Computed properties of ZrSi2GeO8 (P-1)

ZrSi2GeO8 was built from SnSi3O8 (C2/m; itself made from SiO2 by substitution) by replacing 33.3% of the Si by Ge in an ordered pattern, then replacing Sn by Zr.

Structure relaxed by r2SCAN in the program VASP. Also run on that structure: G0W0@PBE (VASP). Relaxed separately: PBEsol (VASP).

Computing times, on virtual CPUs of a shared Intel Xeon server
Method | k-points | One run
r2SCAN (VASP) | 5×5×5 | 5.3 min on 1 CPU
PBEsol (VASP) | 5×5×5 | 3 min on 1 CPU
mBJ (VASP) | 5×5×5 | 4.6 min on 1 CPU
PBE0 (VASP) | 3×3×3 | 4.8 min on 6 CPUs
G0W0@PBE (VASP) | 2×2×3 | 7.9 min on 16 CPUs
One run is the wall time to compute the 12-atom cell from scratch, at fixed geometry with those k-points, plus any analysis of its bands, orbitals and charges, which differs between methods.

A machine-learned potential finds that this structure, once disturbed, distorts and gains at least 9 meV per atom. The G0W0@PBE gap is rough, as its k-mesh is coarse.

The crystal is triclinic (P-1). Its primitive cell in POSCAR format:
ZrSi2GeO8
1.0
4.3207 -2.9291 0.0936
4.3196 2.9273 0.0833
0.0886 -0.0081 4.4241
O Ge Si Zr
8 1 2 1
Direct
0.6651 0.6367 0.3528
0.3163 0.8834 0.8069
0.8498 0.8294 0.7219
0.6837 0.1166 0.1931
0.1502 0.1706 0.2781
0.8821 0.3148 0.7879
0.3349 0.3633 0.6472
0.1179 0.6852 0.2121
0.5 0 0.5
0 0 0
0 0.5 0.5
0.5 0.5 0

At 0 K, PBEsol finds it unstable, with imaginary vibration at the zone centre (down to 98i cm⁻¹).

Property | r2SCAN | G0W0@PBE | PBEsol
Band gap (eV) | 3.23 | 4.63 | 2.53
Formation energy (eV/atom) | −2.736 | n/a | −2.622
Volume per atom (Å³) | 9.32 | n/a | 9.35
Bulk modulus (GPa) | n/a | n/a | 249
Harmonic-mean electron mass (m_e) | 0.625 | n/a | 0.538
Harmonic-mean hole mass (m_e) | 1.62 | n/a | 1.61

In r2SCAN the gap is direct; the valence edge is mainly O p; the conduction edge is mainly Zr d and Ge s.